PdPtTe2O6 (P-1)

PdPtTe2O6 was derived from PdTeO3 (P21/m) by replacing 50% of the Pd by Pt in an ordered pattern.

Structure relaxed by r2SCAN+rVV10 in our DFT code. Also run on that structure: the hybrid HSE06 (VASP). Relaxed separately: rVV10 (our DFT code).

Computing times, on virtual CPUs of a shared AMD EPYC server
Method | k-points | One run
r2SCAN+rVV10 (our DFT code) | 6×4×4 | 66 s on 1 CPU
r2SCAN+rVV10 (VASP) | 6×4×4 | not given
rVV10 (our DFT code) | 6×4×4 | 35 s on 1 CPU
mTASK (VASP) | 6×4×4 | not given
mBJ (VASP) | 6×4×4 | not given
HSE06 (VASP) | 4×2×2 | not given
revM06 (VASP) | 4×2×2 | not given
One run is the wall time to compute the 10-atom cell from scratch, at fixed geometry with those k-points, plus any analysis of its bands, orbitals and charges, which differs between methods.

Spin-orbit coupling is left out of the properties listed below, though the crystal holds Pt and Te.

Property | r2SCAN+rVV10 | HSE06 | rVV10
Band gap (eV) | 0.90 | 2.01 | 0.66
Formation energy (eV/atom) | −0.811 | n/a | −0.823
Volume per atom (Å³) | 15.35 | n/a | 15.90
Bulk modulus (GPa) | n/a | n/a | 44
Harmonic-mean electron mass (m_e) | 0.849 | n/a | 0.929
Harmonic-mean hole mass (m_e) | 1.54 | n/a | 1.89

In r2SCAN+rVV10 the gap is indirect; the valence edge is mainly Pt d and Pd d. revM06 typically makes a semiconductor's gap 1.3 eV too wide. The hybrid revM06 in the program VASP disagrees on the band gap, giving 4.25 eV.

At 0 K, r2SCAN+rVV10 finds no imaginary vibration at the zone centre.

The crystal is triclinic (P-1). Its primitive cell in POSCAR format:
PdPtTe2O6
1.0
3.9553 -0.0507 -0.0601
-0.0869 6.3297 -0.0103
-1.2366 0.0042 6.1504
O Pt Pd Te
6 1 1 2
Direct
0.2801 0.7538 0.9384
0.7199 0.2462 0.0616
0.3063 0.0294 0.3
0.6937 0.9706 0.7
0.6793 0.5254 0.7062
0.3207 0.4746 0.2938
0 0.5 0
0 0 0
0.3617 0.7478 0.6398
0.6383 0.2522 0.3602

Te has 3 O at 1.88 to 1.97 Å; Pd has 4 O at 2.02 Å; Pt has 4 O at 2.01 Å.